Relaxed structures: NdAl2Ge2

Films of NdAl2Ge2 with (11-20) faces were cut to different thicknesses. Each has the bulk's composition, and bare surfaces. The in-plane lattice was held at the bulk's, and all atoms relaxed.

NdAl2Ge2 (P-3m1), spin-polarized, relaxed in PBEsol (our DFT code):
{"group": "P-3m1", "cell": {"a": 4.224, "c": 6.874}, "sites": [["Al", "2d", "1/3", "2/3", 0.3626], ["Ge", "2d", "1/3", "2/3", 0.7397], ["Nd", "1a", 0, 0, 0]]}

NdAl2Ge2 (P-3m1), spin-polarized, relaxed in r2SCAN (VASP):
{"group": "P-3m1", "cell": {"a": 4.246, "c": 6.989}, "sites": [["Al", "2d", "1/3", "2/3", 0.3654], ["Ge", "2d", "1/3", "2/3", 0.733], ["Nd", "1a", 0, 0, 0]]}

The (11-20) surface of NdAl2Ge2 (P-3m1), 4.2 Å film, spin-polarized, relaxed in PBEsol (our DFT code):
10
Lattice="6.8741 0 0 0 7.3167 0 0 0 15.1121" pbc="T T F"
Ge 1.816 1.291 6.292
Ge 5.058 6.025 6.292
Al 4.303 1.083 6.758
Nd 0 3.658 6.816
Al 2.571 6.234 6.758
Nd 0 0 8.297
Al 2.571 2.576 8.354
Al 4.303 4.741 8.354
Ge 5.058 2.367 8.821
Ge 1.816 4.95 8.821

The (11-20) surface of NdAl2Ge2 (P-3m1), 6.3 Å film, spin-polarized, relaxed in PBEsol (our DFT code):
15
Lattice="6.8741 0 0 0 7.3167 0 0 0 17.2242" pbc="T T F"
Ge 1.788 1.271 6.323
Ge 5.086 6.046 6.323
Nd 0 3.658 6.522
Al 4.28 1.098 6.706
Al 2.594 6.219 6.706
Nd 0 0 8.612
Al 2.397 2.296 8.612
Ge 5.114 2.502 8.612
Ge 1.76 4.814 8.612
Al 4.477 5.021 8.612
Al 4.28 1.098 10.518
Al 2.594 6.219 10.518
Nd 0 3.658 10.702
Ge 1.788 1.271 10.901
Ge 5.086 6.046 10.901
